Relaxed structures: Li2PbSnS2Se2

In Li2PbSnS2Se2, a fraction x of the Li atoms was replaced by Ag. Every composition used one cell of 8 atoms with 2 of these sites, and the atoms and the lattice relaxed.

Li2PbSnS2Se2 (C2), relaxed in TPSS (VASP):
{"group": "C2", "cell": {"a": 10.578, "b": 6.853, "c": 6.826, "beta": 129.09}, "sites": [["Li", "4c", 0.2487, 0.4997, 0.7301], ["Pb", "2a", 0, 0.4686, 0], ["S", "4c", 0.1646, 0.2199, 0.4482], ["Se", "4c", 0.1754, 0.7956, 0.885], ["Sn", "2b", 0, 0.0159, 0.5]]}

LiAgPbSnS2Se2 (P1), relaxed in PBEsol (our DFT code):
8
Lattice="5.3055 -3.4584 -0.0225 5.2967 3.4443 -0.0368 -4.2783 -0.0055 5.3127" pbc="T T T"
Pb 5.304 -0.27 -0.027
Se 2.895 2.098 0.58
Ag 1.498 -0.082 1.416
S 5.095 -1.886 2.299
Sn 3.178 -3.319 2.624
S 1.203 -1.981 3.018
Li 4.805 -0.039 3.841
Se 3.46 2.055 4.614

LiAgPbSnS2Se2 (P1), relaxed in TPSS (VASP):
8
Lattice="5.3694 -3.5144 -0.0366 5.3555 3.4923 -0.0526 -4.3423 -0.0036 5.3842" pbc="T T T"
Pb 5.37 -0.293 -0.039
Se 2.936 2.155 0.577
Ag 1.503 -0.081 1.413
S 5.128 -1.913 2.332
Sn 3.209 -3.373 2.648
S 1.218 -2.037 3.058
Li 4.852 -0.038 3.871
Se 3.491 2.08 4.634

Ag2PbSnS2Se2 (C2), relaxed in TPSS (VASP):
{"group": "C2", "cell": {"a": 10.736, "b": 7.163, "c": 7.002, "beta": 129.56}, "sites": [["Ag", "4c", 0.1785, 0.9757, 0.1991], ["Pb", "2a", 0, 0.4571, 0], ["S", "4c", 0.1578, 0.2229, 0.4334], ["Se", "4c", 0.1795, 0.814, 0.8723], ["Sn", "2b", 0, 0.0325, 0.5]]}
